Relaxed structures: Mn3Ge2

Films of Mn3Ge2 with (10-11) faces were cut to different thicknesses. Each has the bulk's composition, and bare surfaces. The in-plane lattice was held at the bulk's, and all atoms relaxed.

Mn3Ge2 (R-3m), spin-polarized, relaxed in PBEsol:
{"group": "R-3m", "cell": {"a": 4.997, "c": 17.986}, "sites": [["Ge", "6c", 0, 0, 0.1068], ["Ge", "6c", 0, 0, 0.3335], ["Mn", "18h", 0.0045, 0.5022, 0.1113]]}

The (10-11) surface of Mn3Ge2 (R-3m), 4.2 Å film, spin-polarized, relaxed in PBEsol (doubtful):
10
Lattice="4.9968 0 0 -2.4984 6.1672 0 0 0 16.3082" pbc="T T F"
Ge 0 2.062 6.394
Mn 2.498 2.105 6.669
Ge 0 5.793 7.663
Mn -1.225 3.706 7.763
Mn 1.225 3.706 7.763
Mn 1.225 1.449 8.545
Mn 3.772 1.449 8.545
Ge 2.498 5.529 8.645
Mn 2.498 3.05 9.639
Ge 0 3.092 9.914

The (10-11) surface of Mn3Ge2 (R-3m), 4.2 Å film, spin-polarized, relaxed in r2SCAN (doubtful):
10
Lattice="5.1732 0 0 -2.5866 6.5675 0 0 0 16.3082" pbc="T T F"
Mn 2.587 1.951 6.232
Ge 0 2.179 6.391
Mn -1.292 4.015 7.582
Mn 1.292 4.015 7.582
Ge 0 6.182 7.553
Mn 1.292 1.475 8.727
Mn 3.881 1.475 8.727
Ge 2.587 5.875 8.756
Ge 0 3.311 9.917
Mn 2.587 3.538 10.076

The (10-11) surface of Mn3Ge2 (R-3m), 8.4 Å film, spin-polarized, relaxed in PBEsol (doubtful):
20
Lattice="4.9968 0 0 -2.4984 6.1672 0 0 0 20.515" pbc="T T F"
Ge 0 2.028 6.457
Mn 2.498 2.103 6.688
Ge 0 5.885 7.43
Mn -1.215 3.751 7.742
Mn 1.215 3.751 7.742
Mn 1.242 1.488 8.615
Mn 3.755 1.488 8.615
Ge 2.498 5.562 8.707
Mn 2.498 3.287 9.738
Ge 0 3.305 9.888
Ge 2.498 0.837 10.627
Mn 0 0.855 10.777
Ge 2.498 4.748 11.808
Mn 1.257 2.654 11.9
Mn 3.74 2.654 11.9
Mn 1.283 0.391 12.773
Mn 3.713 0.391 12.773
Ge 0 4.425 13.085
Mn 0 2.04 13.827
Ge 2.498 2.114 14.058

The (10-11) surface of Mn3Ge2 (R-3m), 8.4 Å film, spin-polarized, relaxed in r2SCAN (doubtful):
20
Lattice="5.1732 0 0 -2.5866 6.5675 0 0 0 20.515" pbc="T T F"
Mn 2.587 2.019 6.052
Ge 0 2.213 6.235
Ge 0 6.244 7.183
Mn -1.289 4.072 7.429
Mn 1.289 4.072 7.429
Mn 1.314 1.513 8.468
Mn 3.859 1.513 8.468
Ge 2.587 5.947 8.564
Ge 0 3.314 9.783
Mn 2.587 3.695 9.828
Mn 0 0.716 10.687
Ge 2.587 1.097 10.732
Mn 1.272 2.898 12.047
Mn 3.901 2.898 12.047
Ge 2.587 5.032 11.951
Mn 1.297 0.34 13.086
Mn 3.876 0.34 13.086
Ge 0 4.735 13.332
Ge 2.587 2.198 14.28
Mn 0 2.392 14.463

The (10-11) surface of Mn3Ge2 (R-3m), 12.6 Å film, spin-polarized, relaxed in PBEsol (doubtful):
30
Lattice="4.9968 0 0 -2.4984 6.1672 0 0 0 24.7219" pbc="T T F"
Ge 0 2.039 6.472
Mn 2.498 2.137 6.717
Ge 0 5.886 7.503
Mn -1.222 3.778 7.73
Mn 1.222 3.778 7.73
Mn 1.241 1.498 8.62
Mn 3.755 1.498 8.62
Ge 2.498 5.568 8.782
Mn 2.498 3.275 9.716
Ge 0 3.341 9.871
Ge 2.498 0.888 10.683
Mn 0 0.941 10.783
Ge 2.498 4.827 11.652
Mn 1.256 2.719 11.914
Mn 3.741 2.719 11.914
Mn 1.256 0.411 12.808
Mn 3.741 0.411 12.808
Ge 0 4.47 13.07
Mn 0 2.189 13.939
Ge 2.498 2.242 14.039
Ge 2.498 5.956 14.851
Mn 0 6.022 15.006
Ge 0 3.729 15.939
Mn 1.241 1.632 16.102
Mn 3.755 1.632 16.102
Mn -1.276 5.519 16.992
Mn 1.276 5.519 16.992
Ge 2.498 3.411 17.219
Mn 2.498 0.993 18.005
Ge 0 1.091 18.25

The (10-11) surface of Mn3Ge2 (R-3m), 12.6 Å film, spin-polarized, relaxed in r2SCAN (doubtful):
30
Lattice="5.1732 0 0 -2.5866 6.5675 0 0 0 24.7219" pbc="T T F"
Mn 2.587 1.962 6.132
Ge 0 2.122 6.267
Ge 0 6.153 7.26
Mn -1.288 4.001 7.437
Mn 1.288 4.001 7.437
Mn 1.294 1.405 8.438
Mn 3.88 1.405 8.438
Ge 2.587 5.866 8.637
Ge 0 3.261 9.703
Mn 2.587 3.488 9.738
Mn 0 0.83 10.613
Ge 2.587 1.081 10.69
Ge 2.587 5.089 11.642
Mn 1.287 2.976 11.93
Mn 3.886 2.976 11.93
Mn 1.287 0.357 12.792
Mn 3.886 0.357 12.792
Ge 0 4.812 13.08
Ge 2.587 2.252 14.032
Mn 0 2.503 14.109
Ge 0 0.073 15.019
Mn 0 6.413 14.984
Ge 0 4.035 16.085
Mn 1.294 1.928 16.284
Mn 3.88 1.928 16.284
Mn -1.298 5.9 17.285
Mn 1.298 5.9 17.285
Ge 2.587 3.747 17.462
Ge 0 1.211 18.455
Mn 2.587 1.371 18.59

The (10-11) surface of Mn3Ge2 (R-3m), 16.8 Å film, spin-polarized, relaxed in PBEsol (doubtful):
40
Lattice="4.9968 0 0 -2.4984 6.1672 0 0 0 28.9287" pbc="T T F"
Ge 0 2.047 6.459
Mn 2.498 2.152 6.707
Ge 0 5.898 7.505
Mn -1.22 3.788 7.722
Mn 1.22 3.788 7.722
Mn 1.242 1.51 8.612
Mn 3.755 1.51 8.612
Ge 2.498 5.576 8.777
Mn 2.498 3.29 9.721
Ge 0 3.344 9.864
Ge 2.498 0.912 10.685
Mn 0 0.939 10.766
Ge 2.498 4.842 11.668
Mn 1.245 2.735 11.915
Mn 3.752 2.735 11.915
Mn 1.249 0.449 12.815
Mn 3.748 0.449 12.815
Ge 0 4.495 13.072
Mn 0 2.204 13.95
Ge 2.498 2.282 14.035
Ge 2.498 6.003 14.894
Mn 0 6.081 14.979
Ge 0 3.79 15.856
Mn 1.25 1.669 16.114
Mn 3.747 1.669 16.114
Mn -1.245 5.55 17.014
Mn 1.245 5.55 17.014
Ge 2.498 3.442 17.261
Ge 0 1.206 18.243
Mn 2.498 1.179 18.163
Ge 0 4.941 19.065
Mn 2.498 4.995 19.208
Ge 2.498 2.709 20.152
Mn 1.257 0.608 20.317
Mn 3.74 0.608 20.317
Mn -1.22 4.497 21.207
Mn 1.22 4.497 21.207
Ge 0 2.387 21.424
Mn 2.498 6.133 22.221
Ge 2.498 0.071 22.469
